Relaxed structures: AgAlO2

Shear strain was applied to AgAlO2 between [11-20] and [0001]. The strain is the decrease of the right angle between them, in hundredths of a radian. Only the atoms relaxed in the strained cells.

AgAlO2 (P63/mmc), +1.12% shear strain between [11-20] and [0001], relaxed in OFR2 (VASP):
{"group": "C2/c", "cell": {"a": 2.88, "b": 4.988, "c": 12.212, "beta": 90.64}, "sites": [["Ag", "4e", 0, 0.3333, 0.75], ["Al", "4a", 0, 0, 0], ["O", "8f", 0.0036, 0.3333, 0.5785]]}

AgAlO2 (P63/mmc), +2.25% shear strain between [11-20] and [0001], relaxed in OFR2 (VASP):
{"group": "C2/c", "cell": {"a": 2.88, "b": 4.988, "c": 12.213, "beta": 91.29}, "sites": [["Ag", "4e", 0, 0.3332, 0.75], ["Al", "4a", 0, 0, 0], ["O", "8f", 0.0072, 0.3333, 0.5785]]}

AgAlO2 (P63/mmc), +3.38% shear strain between [11-20] and [0001], relaxed in OFR2 (VASP):
{"group": "C2/c", "cell": {"a": 2.88, "b": 4.988, "c": 12.214, "beta": 91.94}, "sites": [["Ag", "4e", 0, 0.3331, 0.75], ["Al", "4a", 0, 0, 0], ["O", "8f", 0.0108, 0.3333, 0.5785]]}
